Crystal record: ScGa5N6 (Cm)

ScGa5N6 was modelled from InGa5N6 (Cm; itself made from GaN by substitution) by replacing In by Sc.

VASP relaxed the cell in PBEsol, with PBE PAW potentials (N, Sc_sv, Ga_d), a 520 eV cutoff, Gaussian smearing of 0.02 eV. A copy was also relaxed with the machine-learned potential MACE-MPA-0.

Computing times, on virtual CPUs of a shared server
Method | k-points | One run
PBEsol (VASP) | 9×9×4 | 2.6 min on 8 CPUs
MACE-MPA-0 | n/a | under 1 s on 1 CPU
One run is the wall time to compute the 12-atom cell from scratch, at fixed geometry with those k-points, plus any analysis of its bands, orbitals and charges, which differs between methods.

{"space_group": "Cm (No. 8)", "abc_angstrom": [11.851, 3.231, 7.664], "angles": [90, 104.71, 90], "sites": [["N", "2a", 0.2696, 0, 0.4143], ["N", "2a", 0.3187, 0, 0.0166], ["N", "2a", 0.9292, 0, 0.7386], ["N", "2a", 0.9819, 0, 0.3534], ["N", "2a", 0.5946, 0, 0.0523], ["N", "2a", 0.652, 0, 0.6789], ["Ga", "2a", 0.3893, 0, 0.2817], ["Ga", "2a", 0.0551, 0, 0.6132], ["Ga", "2a", 0.7806, 0, 0.5588], ["Ga", "2a", 0.7231, 0, 0.9387], ["Ga", "2a", 0.4428, 0, 0.8852], ["Sc", "2a", 0.1131, 0, 0.2183]]}

Band gap (eV): PBEsol gives 2.10
Formation energy (eV/atom): PBEsol gives −0.778, MACE-MPA-0 gives −0.693
Volume per atom (Å³): PBEsol gives 11.83, MACE-MPA-0 gives 12.07
Bulk modulus (GPa): MACE-MPA-0 gives 151
Harmonic-mean electron mass (m_e): PBEsol gives 0.206

In PBEsol the gap is indirect; the valence edge is mainly N p; the conduction edge is mainly N s and Ga s. The tight-binding model GFN1-xTB disagrees on the bulk modulus, giving 103 GPa.

At 0 K, MACE-MPA-0 finds no imaginary vibration in a supercell of 48 atoms.